Zr5SSe5Te4 (P3m1)

Zr5SSe5Te4 was modelled from Hf5SSe5Te4 (P3m1; itself made from HfSe2 by substitution) by replacing Hf by Zr.

How was it computed?
We optimised the atoms and lattice with plane-wave r2SCAN+D3(BJ) in VASP, keeping the symmetry. We then ran the hybrid HSE06+D3(BJ) (VASP) on the result.

Computing times, on virtual CPUs of a shared AMD EPYC server
Method | k-points | One run
r2SCAN+D3(BJ) (VASP) | 10×10×1 | not given
r2SCAN+D3(BJ) (GPAW) | 10×10×1 | 8.6 min on 8 CPUs
TM (VASP) | 10×10×1 | not given
HSE06+D3(BJ) (VASP) | 10×10×1 | not given
One run is the wall time to compute the 15-atom cell from scratch, at fixed geometry with those k-points, plus any analysis of its bands, orbitals and charges, which differs between methods. HSE06+D3(BJ) (VASP) takes its exact exchange from every second k-point along each axis.

The formation energy's elemental references include the S8 molecule. HSE06+D3(BJ) tends to make a metal's bands too wide and its moments too large, so a GGA is often nearer to measurement. The density of states is a broadened average over interpolated bands, and can be 20% or more from the value at the Fermi level itself.

Where are the atoms?
data_Zr5SSe5Te4
_symmetry_space_group_name_H-M 'P3m1'
_symmetry_Int_Tables_number 156
_cell_length_a 3.838
_cell_length_b 3.838
_cell_length_c 32.029
_cell_angle_alpha 90
_cell_angle_beta 90
_cell_angle_gamma 120
loop_
_atom_site_label
_atom_site_fract_x
_atom_site_fract_y
_atom_site_fract_z
S1 0.3333 0.6667 0.2494
Se1 0.6667 0.3333 0.1586
Se2 0.6667 0.3333 0.3435
Se3 0.6667 0.3333 0.5472
Se4 0.6667 0.3333 0.7513
Se5 0.3333 0.6667 0.8479
Te1 0.3333 0.6667 0.0607
Te2 0.3333 0.6667 0.4487
Te3 0.3333 0.6667 0.6526
Te4 0.6667 0.3333 0.9456
Zr1 0 0 0.0031
Zr2 0 0 0.2078
Zr3 0 0 0.3901
Zr4 0 0 0.594
Zr5 0 0 0.7995

What does the calculation predict?
Property | Method and value
Formation energy (eV/atom) | r2SCAN+D3(BJ) gives −1.388
Volume per atom (Å³) | r2SCAN+D3(BJ) gives 27.24
Density of states within 0.4 eV of E_F (states/eV per atom) | r2SCAN+D3(BJ) gives 0.24, HSE06+D3(BJ) gives 0.17

It has no band gap in r2SCAN+D3(BJ), and the states at the Fermi level are mainly Zr d. It has none in HSE06+D3(BJ) either.